Relaxed structures: Hf4GaAlN2

One point defect at a time was put into Hf4GaAlN2: Al vacancy; Ga-on-Al antisite. The perfect cell has 32 atoms. Its lattice was held, and the atoms relaxed.

Hf4GaAlN2 (P-6m2), relaxed in r2SCAN (VASP):
{"group": "P-6m2", "cell": {"a": 3.186, "c": 14.033}, "sites": [["Al", "1d", "1/3", "2/3", 0.5], ["Ga", "1a", 0, 0, 0], ["Hf", "2g", 0, 0, 0.3373], ["Hf", "2h", "1/3", "2/3", 0.1567], ["N", "2i", "2/3", "1/3", 0.2462]]}

Hf4GaAlN2 (P-6m2), relaxed in PBEsol (VASP):
{"group": "P-6m2", "cell": {"a": 3.171, "c": 13.98}, "sites": [["Al", "1f", "2/3", "1/3", 0.5], ["Ga", "1a", 0, 0, 0], ["Hf", "2g", 0, 0, 0.3366], ["Hf", "2i", "2/3", "1/3", 0.1572], ["N", "2h", "1/3", "2/3", 0.2464]]}

A neutral Al vacancy in Hf4GaAlN2 (P-6m2), 32-atom cell, relaxed in r2SCAN (VASP):
{"group": "P-6m2", "cell": {"a": 6.371, "c": 14.033}, "sites": [["Al", "3k", 0.5002, 0.0004, 0.5], ["Ga", "1c", "1/3", "2/3", 0], ["Ga", "3j", 0.3314, 0.1657, 0], ["Hf", "2g", 0, 0, 0.1588], ["Hf", "2h", "1/3", "2/3", 0.3381], ["Hf", "6n", 0.329, 0.1645, 0.3386], ["Hf", "6n", 0.5001, 0.0002, 0.158], ["N", "2i", "2/3", "1/3", 0.2506], ["N", "6n", 0.1677, 0.3355, 0.2469]]}

A neutral Al vacancy in Hf4GaAlN2 (P-6m2), 32-atom cell, relaxed in PBEsol (VASP):
{"group": "P-6m2", "cell": {"a": 6.343, "c": 13.98}, "sites": [["Al", "3k", 0.005, 0.5025, 0.5], ["Ga", "1c", "1/3", "2/3", 0], ["Ga", "3j", 0.3307, 0.1653, 0], ["Hf", "2g", 0, 0, 0.1593], ["Hf", "2h", "1/3", "2/3", 0.3372], ["Hf", "6n", 0.3303, 0.1651, 0.3384], ["Hf", "6n", 0.5002, 0.0004, 0.1585], ["N", "2i", "2/3", "1/3", 0.2507], ["N", "6n", 0.1675, 0.335, 0.2474]]}

A neutral Ga-on-Al antisite in Hf4GaAlN2 (P-6m2), 32-atom cell, relaxed in r2SCAN (VASP):
{"group": "P-6m2", "cell": {"a": 6.371, "c": 14.033}, "sites": [["Al", "3k", 0.0026, 0.5013, 0.5], ["Ga", "1b", 0, 0, 0.5], ["Ga", "1c", "1/3", "2/3", 0], ["Ga", "3j", 0.3331, 0.1666, 0], ["Hf", "2g", 0, 0, 0.1575], ["Hf", "2h", "1/3", "2/3", 0.3372], ["Hf", "6n", 0.3333, 0.1666, 0.3384], ["Hf", "6n", 0.5001, 0.0002, 0.1573], ["N", "2i", "2/3", "1/3", 0.2473], ["N", "6n", 0.1664, 0.3329, 0.247]]}

A neutral Ga-on-Al antisite in Hf4GaAlN2 (P-6m2), 32-atom cell, relaxed in PBEsol (VASP):
{"group": "P-6m2", "cell": {"a": 6.343, "c": 13.98}, "sites": [["Al", "3k", 0.0028, 0.5014, 0.5], ["Ga", "1b", 0, 0, 0.5], ["Ga", "1c", "1/3", "2/3", 0], ["Ga", "3j", 0.3332, 0.1666, 0], ["Hf", "2g", 0, 0, 0.1578], ["Hf", "2h", "1/3", "2/3", 0.3365], ["Hf", "6n", 0.3332, 0.1666, 0.3378], ["Hf", "6n", 0.5001, 0.0003, 0.1577], ["N", "2i", "2/3", "1/3", 0.2475], ["N", "6n", 0.1664, 0.3328, 0.2472]]}
